Relaxed structures: LaYNiCu

One point defect at a time was put into LaYNiCu: Ni-on-Cu antisite; Y vacancy. The perfect cell has 24 atoms. Its lattice was held, and the atoms relaxed.

LaYNiCu (Amm2), relaxed in r2SCAN+rVV10:
{"group": "Amm2", "cell": {"a": 4.364, "b": 3.786, "c": 10.633}, "sites": [["Cu", "2a", 0, 0, 0.2887], ["La", "2a", 0, 0, 0.9997], ["Ni", "2b", 0.5, 0, 0.427], ["Y", "2b", 0.5, 0, 0.7264]]}

A neutral Ni-on-Cu antisite in LaYNiCu (Amm2), 24-atom cell, relaxed in r2SCAN:
{"group": "Imm2", "cell": {"a": 8.766, "b": 11.427, "c": 10.702}, "sites": [["Cu", "2b", 0, 0.5, 0.7876], ["Cu", "4d", 0, 0.1675, 0.7904], ["Cu", "4d", 0, 0.3348, 0.2883], ["La", "2a", 0, 0, 0.0063], ["La", "2b", 0, 0.5, 0.4983], ["La", "4d", 0, 0.1641, 0.4956], ["La", "4d", 0, 0.3352, 0.9992], ["Ni", "2a", 0, 0, 0.2855], ["Ni", "4c", 0.248, 0.5, 0.929], ["Ni", "8e", 0.2497, 0.3327, 0.4256], ["Y", "4c", 0.2478, 0, 0.7282], ["Y", "8e", 0.2464, 0.1643, 0.2273]]}

A neutral Ni-on-Cu antisite in LaYNiCu (Amm2), 24-atom cell, relaxed in PBEsol:
{"group": "Imm2", "cell": {"a": 8.626, "b": 11.28, "c": 10.564}, "sites": [["Cu", "2b", 0, 0.5, 0.7874], ["Cu", "4d", 0, 0.1678, 0.7898], ["Cu", "4d", 0, 0.3353, 0.2883], ["La", "2a", 0, 0, 0.0059], ["La", "2b", 0, 0.5, 0.4998], ["La", "4d", 0, 0.1645, 0.4969], ["La", "4d", 0, 0.3351, 0.9998], ["Ni", "2a", 0, 0, 0.2861], ["Ni", "4c", 0.2482, 0.5, 0.9295], ["Ni", "8e", 0.2498, 0.3329, 0.4269], ["Y", "4c", 0.2479, 0, 0.7264], ["Y", "8e", 0.2461, 0.1645, 0.2257]]}

A neutral Ni-on-Cu antisite in LaYNiCu (Amm2), 24-atom cell, relaxed in r2SCAN+rVV10:
{"group": "Imm2", "cell": {"a": 8.729, "b": 11.357, "c": 10.633}, "sites": [["Cu", "2a", 0, 0, 0.7873], ["Cu", "4d", 0, 0.1651, 0.288], ["Cu", "4d", 0, 0.3325, 0.79], ["La", "2a", 0, 0, 0.4986], ["La", "2b", 0, 0.5, 0.0066], ["La", "4d", 0, 0.1649, 0.9995], ["La", "4d", 0, 0.3359, 0.4958], ["Ni", "2b", 0, 0.5, 0.2849], ["Ni", "4c", 0.248, 0, 0.9298], ["Ni", "8e", 0.2497, 0.1673, 0.4268], ["Y", "4c", 0.2477, 0.5, 0.7273], ["Y", "8e", 0.2467, 0.3355, 0.2264]]}

A neutral Y vacancy in LaYNiCu (Amm2), 24-atom cell, relaxed in r2SCAN:
{"group": "Imm2", "cell": {"a": 8.766, "b": 11.427, "c": 10.702}, "sites": [["Cu", "4c", 0.2482, 0, 0.5336], ["Cu", "8e", 0.2465, 0.1789, 0.0436], ["La", "4c", 0.2313, 0, 0.2319], ["La", "8e", 0.2372, 0.1603, 0.7564], ["Ni", "2a", 0, 0, 0.6434], ["Ni", "2b", 0, 0.5, 0.191], ["Ni", "4d", 0, 0.1914, 0.1889], ["Ni", "4d", 0, 0.3374, 0.6794], ["Y", "2b", 0, 0.5, 0.479], ["Y", "4d", 0, 0.1731, 0.4685], ["Y", "4d", 0, 0.345, 0.9785]]}

A neutral Y vacancy in LaYNiCu (Amm2), 24-atom cell, relaxed in PBEsol:
{"group": "Imm2", "cell": {"a": 8.626, "b": 11.28, "c": 10.564}, "sites": [["Cu", "4c", 0.2488, 0.5, 0.0333], ["Cu", "8e", 0.2456, 0.3226, 0.5428], ["La", "4c", 0.2313, 0.5, 0.7345], ["La", "8e", 0.2358, 0.3395, 0.2565], ["Ni", "2a", 0, 0, 0.6891], ["Ni", "2b", 0, 0.5, 0.1468], ["Ni", "4d", 0, 0.1607, 0.1811], ["Ni", "4d", 0, 0.3086, 0.6895], ["Y", "2a", 0, 0, 0.9771], ["Y", "4d", 0, 0.1557, 0.4764], ["Y", "4d", 0, 0.3263, 0.9676]]}

A neutral Y vacancy in LaYNiCu (Amm2), 24-atom cell, relaxed in r2SCAN+rVV10:
{"group": "Imm2", "cell": {"a": 8.729, "b": 11.357, "c": 10.633}, "sites": [["Cu", "4c", 0.248, 0, 0.5329], ["Cu", "8e", 0.2458, 0.1787, 0.0434], ["La", "4c", 0.2301, 0, 0.2318], ["La", "8e", 0.2361, 0.1598, 0.7572], ["Ni", "2a", 0, 0, 0.6446], ["Ni", "2b", 0, 0.5, 0.1914], ["Ni", "4d", 0, 0.1918, 0.1886], ["Ni", "4d", 0, 0.3379, 0.6806], ["Y", "2b", 0, 0.5, 0.4785], ["Y", "4d", 0, 0.1735, 0.468], ["Y", "4d", 0, 0.3452, 0.9772]]}
